Relaxed structures: Na4Mn4PAs3

In Na4Mn4PAs3, every Mn atom was replaced by Cr, Fe or Co. Each began in the structure of Na4Mn4PAs3, and the atoms and the lattice relaxed within its symmetry.

Na4Mn4PAs3 (Pmm2), spin-polarized, relaxed in PBEsol:
{"group": "Pmm2", "cell": {"a": 3.768, "b": 7.548, "c": 7.245}, "sites": [["As", "1c", 0.5, 0, 0.2069], ["As", "2g", 0, 0.2505, 0.8018], ["Mn", "1a", 0, 0, 0.0039], ["Mn", "1b", 0, 0.5, 0.0041], ["Mn", "2h", 0.5, 0.2512, 0.0042], ["Na", "1c", 0.5, 0, 0.6443], ["Na", "1d", 0.5, 0.5, 0.6453], ["Na", "2g", 0, 0.2603, 0.3516], ["P", "1d", 0.5, 0.5, 0.1803]]}
